Tetragonal Cs2NaNbOF5 from first principles

The starting structure is a calculated one from the Open Quantum Materials Database.

How was it computed?
r2SCAN: meta-GGA DFT (VASP), gave the structure
PBEsol: plane-wave DFT (GPAW), relaxed for itself
SevenNet-0: machine-learned potential, relaxed for itself

Computing times, on virtual CPUs of a shared Intel Xeon server
Method | k-points | One run
r2SCAN (VASP) | 7×7×7 | not given
r2SCAN (GPAW) | 7×7×7 | 7.7 min on 8 CPUs
PBEsol (GPAW) | 7×7×7 | 4.1 min on 4 CPUs
LAK (VASP) | 7×7×7 | not given
TM (VASP) | 7×7×7 | not given
SevenNet-0 | n/a | under 1 s on 1 CPU
One run is the wall time to compute the 10-atom cell from scratch, at fixed geometry with those k-points, plus any analysis of its bands, orbitals and charges, which differs between methods.

The density of states is a broadened average over interpolated bands, and can be 20% or more from the value at the Fermi level itself. The k-mesh alone can make changes of about 3% in the density of states, so its trend here is hardly resolved.

Where are the atoms?
The crystal is tetragonal, I4mm (No. 107), with a = 6.312 Å, c = 8.730 Å. Its sites are O 2a (0, 0, 0.029); F 2a (0, 0, 0.478), 8c (0.233, 0.233, 0.256); Na 2a (0, 0, 0.752); Nb 2a (0, 0, 0.233); Cs 4b (0, 1/2, 0.000).

What is known of its stability?
At 0 K, SevenNet-0 finds no imaginary vibration in a supercell of 80 atoms.

What does the calculation predict?
Property | r2SCAN | PBEsol | SevenNet-0
Formation energy (eV/atom) | −3.059 | −2.808 | −2.774
Volume per atom (Å³) | 17.39 | 16.88 | 18.18
Bulk modulus (GPa) | n/a | n/a | 37
Density of states at E_F (states/eV per atom) | 0.55 | 0.54 | n/a

It has no band gap in r2SCAN, and the states at the Fermi level are mainly Nb d. The hybrid HSE06 in the program VASP has no result, as it failed a test of convergence. PBEsol+DMFT in the program w2dynamics has no result, as its self-consistent loop didn't settle.